Relaxed structures: TiSn4Se10

The amount of Sb in TiSn4Se10 was varied, by putting it in place of one Se atom (site 3 of 5) in cells of 60 and 15 atoms. In each cell the atoms and the lattice relaxed.

TiSn4Se10 (P-3m1), relaxed in optPBE-vdW (VASP):
{"group": "P-3m1", "cell": {"a": 3.849, "c": 31.543}, "sites": [["Se", "2d", "1/3", "2/3", 0.1438], ["Se", "2d", "1/3", "2/3", 0.3469], ["Se", "2d", "1/3", "2/3", 0.5501], ["Se", "2d", "1/3", "2/3", 0.7532], ["Se", "2d", "1/3", "2/3", 0.9547], ["Sn", "2c", 0, 0, 0.1953], ["Sn", "2c", 0, 0, 0.3984], ["Ti", "1a", 0, 0, 0]]}

TiSn4Se10 (P-3m1), relaxed in HSE06+D3(BJ) (our DFT code):
{"group": "P-3m1", "cell": {"a": 3.735, "c": 29.701}, "sites": [["Se", "2d", "1/3", "2/3", 0.1421], ["Se", "2d", "1/3", "2/3", 0.3452], ["Se", "2d", "1/3", "2/3", 0.5485], ["Se", "2d", "1/3", "2/3", 0.7516], ["Se", "2d", "1/3", "2/3", 0.9523], ["Sn", "2c", 0, 0, 0.1953], ["Sn", "2c", 0, 0, 0.3984], ["Ti", "1a", 0, 0, 0]]}

Sb substituting for Se (site 3 of 5) in TiSn4Se10 (P-3m1), 2.5% Sb, relaxed in r2SCAN+D3(BJ) (our DFT code):
60
Lattice="3.8141 -6.6062 0 3.7507 6.5696 -0.0586 -0.224 -0.1293 30.9848" pbc="T T T"
Ti 5.547 3.204 -0.056
Se 3.891 -4.369 1.386
Se 1.975 -1.05 1.386
Se 5.726 -1.098 1.366
Se 3.837 2.216 1.384
Se 5.77 1.037 4.343
Se 3.782 4.48 4.343
Se 3.957 -2.119 4.398
Se 1.986 1.147 4.497
Sn 1.991 -3.254 5.73
Sn 3.912 0.04 6.036
Sn 1.99 3.37 6.036
Sn 0.094 0.055 6.066
Se 5.799 -1.055 7.639
Se 3.951 2.282 7.67
Se 3.93 -4.349 7.771
Se 2.012 -1.027 7.771
Sb 2.074 1.198 9.303
Se 4.984 0.81 10.697
Se 3.192 3.912 10.697
Se 3.432 -2.422 10.829
Sn 7.399 -0.132 11.95
Sn 5.272 3.045 12.283
Sn 5.337 -3.337 12.63
Sn 3.591 -0.315 12.63
Se 3.461 -4.602 13.926
Se 1.558 -1.307 13.926
Se 5.651 -1.141 13.977
Se 3.442 1.988 14.005
Se 5.482 0.968 17.04
Se 3.578 4.265 17.04
Se 3.609 -2.32 17.062
Se 1.685 0.974 17.069
Sn 5.509 -3.425 18.645
Sn 3.602 -0.121 18.645
Sn 7.386 -0.139 18.623
Sn 5.483 3.167 18.619
Se 3.634 -4.508 20.25
Se 1.726 -1.204 20.25
Se 5.512 -1.221 20.218
Se 3.602 2.08 20.215
Se 3.63 -2.308 23.341
Se 1.722 0.995 23.34
Se 5.505 0.976 23.31
Se 3.597 4.281 23.31
Sn 1.751 -3.392 24.944
Sn -0.155 -0.089 24.943
Sn 3.627 -0.107 24.916
Sn 1.72 3.196 24.916
Se 3.655 -4.496 26.517
Se 1.747 -1.192 26.517
Se 5.534 -1.208 26.489
Se 3.625 2.094 26.489
Se 3.659 -2.291 29.506
Se 1.731 1 29.51
Se 5.501 0.989 29.513
Se 3.607 4.271 29.513
Ti 5.475 -3.3 30.923
Ti 3.693 -0.214 30.923
Ti 0.024 0.015 30.955

Sb substituting for Se (site 3 of 5) in TiSn4Se10 (P-3m1), 2.5% Sb, relaxed in rVV10 (our DFT code):
60
Lattice="3.9058 -6.765 0 3.8562 6.7364 -0.032 -0.1235 -0.0713 30.5846" pbc="T T T"
Ti 5.573 3.219 -0.033
Se 3.948 -4.492 1.343
Se 1.989 -1.099 1.343
Se 5.8 -1.16 1.376
Se 3.873 2.237 1.403
Se 5.89 1.036 4.235
Se 3.841 4.584 4.235
Se 4.02 -2.188 4.268
Se 1.982 1.145 4.39
Sn 1.994 -3.358 5.605
Sn 0.041 0.025 6.007
Sn 3.969 0.017 5.958
Sn 1.998 3.43 5.958
Se 5.879 -1.115 7.622
Se 4.007 2.314 7.638
Se 3.962 -4.494 7.772
Se 1.994 -1.086 7.772
Sb 2.083 1.203 9.263
Se 5.194 0.877 10.576
Se 3.356 4.06 10.576
Se 3.657 -2.398 10.7
Sn 7.661 -0.086 11.87
Sn 5.53 3.193 12.175
Sn 5.593 -3.353 12.588
Sn 3.798 -0.244 12.588
Se 3.653 -4.669 13.856
Se 1.688 -1.266 13.856
Se 5.905 -1.1 13.963
Se 3.664 2.117 13.986
Se 3.819 -2.304 16.797
Se 1.842 1.064 16.806
Se 5.748 1.078 16.795
Se 3.807 4.441 16.795
Sn 3.809 -0.055 18.424
Sn 1.856 3.328 18.424
Sn 1.892 -3.417 18.458
Sn -0.069 -0.039 18.458
Se 5.762 -1.182 20.045
Se 3.805 2.197 20.042
Se 3.837 -4.548 20.069
Se 1.885 -1.167 20.069
Se 3.821 -2.303 22.945
Se 1.862 1.076 22.943
Se 5.743 1.06 22.924
Se 3.789 4.445 22.924
Sn 1.884 -3.422 24.574
Sn 3.812 -0.053 24.563
Sn -0.07 -0.039 24.571
Sn 1.86 3.329 24.563
Se 3.83 -4.556 26.194
Se 1.875 -1.169 26.194
Se 5.767 -1.18 26.18
Se 3.807 2.199 26.18
Se 3.871 -2.274 29.038
Se 1.88 1.086 29.055
Se 5.721 1.066 29.109
Se 3.783 4.423 29.109
Ti 5.661 -3.285 30.495
Ti 3.891 -0.219 30.495
Ti 0.182 0.106 30.504

Sb substituting for Se (site 3 of 5) in TiSn4Se10 (P-3m1), 2.5% Sb, relaxed in optPBE-vdW (VASP):
60
Lattice="3.8925 -6.7421 0 3.831 6.7065 -0.0606 -0.232 -0.1339 31.588" pbc="T T T"
Ti 5.587 3.227 -0.048
Se 3.974 -4.456 1.359
Se 2.02 -1.072 1.359
Se 5.814 -1.137 1.382
Se 3.896 2.25 1.397
Se 5.91 1.058 4.424
Se 3.871 4.591 4.424
Se 4.059 -2.151 4.478
Se 2.044 1.181 4.594
Sn 2.046 -3.313 5.827
Sn 4.014 0.048 6.16
Sn 0.114 0.066 6.197
Sn 2.048 3.454 6.16
Se 5.94 -1.064 7.801
Se 4.051 2.34 7.846
Se 4.031 -4.428 7.94
Se 2.072 -1.036 7.94
Sb 2.144 1.239 9.467
Se 5.048 0.803 10.928
Se 3.219 3.971 10.928
Se 3.5 -2.473 11.072
Sn 7.538 -0.142 12.222
Sn 5.371 3.102 12.539
Sn 5.441 -3.405 12.925
Sn 3.663 -0.327 12.925
Se 3.522 -4.704 14.23
Se 1.579 -1.338 14.23
Se 5.773 -1.161 14.29
Se 3.51 2.028 14.32
Se 3.678 -2.37 17.391
Se 1.711 0.989 17.399
Se 5.59 0.984 17.368
Se 3.646 4.35 17.368
Sn 5.615 -3.499 19.007
Sn 3.669 -0.128 19.007
Sn 7.533 -0.145 18.984
Sn 5.592 3.229 18.98
Se 3.702 -4.605 20.647
Se 1.754 -1.232 20.647
Se 5.62 -1.249 20.613
Se 3.669 2.119 20.61
Se 5.612 0.991 23.74
Se 3.663 4.366 23.74
Se 3.699 -2.358 23.772
Se 1.749 1.011 23.771
Sn 1.779 -3.467 25.406
Sn -0.167 -0.096 25.404
Sn 3.695 -0.113 25.378
Sn 1.749 3.258 25.378
Se 3.725 -4.594 27.014
Se 1.776 -1.218 27.014
Se 5.644 -1.235 26.985
Se 3.693 2.133 26.986
Se 3.772 -2.316 30.055
Se 1.791 1.035 30.069
Se 5.614 1.01 30.105
Se 3.681 4.358 30.105
Ti 5.564 -3.323 31.507
Ti 3.796 -0.261 31.507
Ti 0.1 0.059 31.522

Sb substituting for Se (site 3 of 5) in TiSn4Se10 (P-3m1), 2.5% Sb, relaxed in HSE06+D3(BJ) (our DFT code):
60
Lattice="3.7564 -6.5063 0 3.7024 6.4751 -0.0391 -0.1495 -0.0863 29.8552" pbc="T T T"
Se 5.646 -1.077 1.339
Se 3.821 -4.31 1.388
Se 1.933 -1.041 1.388
Se 3.781 2.184 1.369
Se 5.668 1.001 4.117
Se 3.7 4.409 4.117
Se 3.893 -2.089 4.15
Se 1.924 1.112 4.275
Sn 1.944 -3.214 5.467
Sn 0.056 0.033 5.838
Sn 3.829 0.025 5.808
Sn 1.935 3.305 5.808
Se 5.675 -1.06 7.426
Se 3.868 2.234 7.433
Se 3.823 -4.301 7.542
Se 1.943 -1.044 7.542
Sb 2.009 1.161 9.024
Se 4.966 0.838 10.301
Se 3.207 3.883 10.301
Se 3.443 -2.349 10.416
Sn 7.37 -0.082 11.529
Sn 5.269 3.043 11.875
Sn 5.333 -3.244 12.23
Sn 3.612 -0.265 12.23
Se 3.479 -4.491 13.508
Se 1.606 -1.247 13.508
Se 5.659 -1.069 13.57
Se 3.478 2.009 13.604
Se 3.631 -2.241 16.394
Se 1.731 1 16.406
Se 5.477 1.002 16.389
Se 3.606 4.243 16.389
Sn 5.496 -3.333 17.977
Sn 3.617 -0.079 17.977
Sn 7.347 -0.095 17.974
Sn 5.478 3.163 17.964
Se 3.616 2.089 19.547
Se 3.643 -4.398 19.576
Se 1.769 -1.151 19.576
Se 5.49 -1.167 19.554
Se 3.638 -2.236 22.43
Se 1.759 1.016 22.43
Se 5.486 1 22.408
Se 3.608 4.253 22.408
Sn 1.781 -3.308 24.021
Sn -0.097 -0.055 24.022
Sn 3.633 -0.07 24.005
Sn 1.755 3.183 24.005
Se 3.654 -4.395 25.593
Se 5.509 -1.156 25.575
Se 1.777 -1.143 25.593
Se 3.629 2.096 25.574
Se 3.643 -2.233 28.389
Se 1.759 1.017 28.379
Se 5.493 1.015 28.379
Se 3.625 4.251 28.379
Ti 5.49 -3.273 29.794
Ti 3.666 -0.114 29.794
Ti -0.005 -0.002 29.823
Ti 5.406 3.122 29.79

Sb substituting for Se (site 3 of 5) in TiSn4Se10 (P-3m1), 10% Sb, relaxed in r2SCAN+D3(BJ) (our DFT code):
15
Lattice="1.8846 -3.2642 0 1.8846 3.2642 0 0 0 31.6303" pbc="T T T"
Se 1.885 -1.088 1.351
Se 1.885 1.088 4.291
Sn 0 0 5.86
Se 1.885 -1.088 8.077
Sb 1.885 1.088 9.913
Sn 0 0 13.004
Se 1.885 -1.088 14.584
Se 1.885 1.088 17.637
Sn 0 0 19.237
Se 1.885 -1.088 20.825
Se 1.885 1.088 23.935
Sn 0 0 25.529
Se 1.885 -1.088 27.12
Se 1.885 1.088 30.132
Ti 0 0 31.546

Sb substituting for Se (site 3 of 5) in TiSn4Se10 (P-3m1), 10% Sb, relaxed in rVV10 (our DFT code):
15
Lattice="1.9336 -3.3491 0 1.9336 3.3491 0 0 0 31.3384" pbc="T T T"
Se 1.934 -1.116 1.27
Se 1.934 1.116 4.106
Sn 0 0 5.705
Se 1.934 -1.116 8.13
Sb 1.934 1.116 9.943
Sn 0 0 13.015
Se 1.934 -1.116 14.622
Se 1.934 1.116 17.447
Sn 0 0 19.093
Se 1.934 -1.116 20.72
Se 1.934 1.116 23.612
Sn 0 0 25.244
Se 1.934 -1.116 26.877
Se 1.934 1.116 29.754
Ti 0 0 31.17

Sb substituting for Se (site 3 of 5) in TiSn4Se10 (P-3m1), 10% Sb, relaxed in optPBE-vdW (VASP):
15
Lattice="1.9211 -3.3274 0 1.9211 3.3274 0 0 0 32.5158" pbc="T T T"
Se 1.921 -1.109 1.284
Se 1.921 1.109 4.31
Sn 0 0 5.914
Se 1.921 -1.109 8.391
Sb 1.921 1.109 10.199
Sn 0 0 13.477
Se 1.921 -1.109 15.084
Se 1.921 1.109 18.192
Sn 0 0 19.828
Se 1.921 -1.109 21.451
Se 1.921 1.109 24.606
Sn 0 0 26.233
Se 1.921 -1.109 27.861
Se 1.921 1.109 30.936
Ti 0 0 32.36
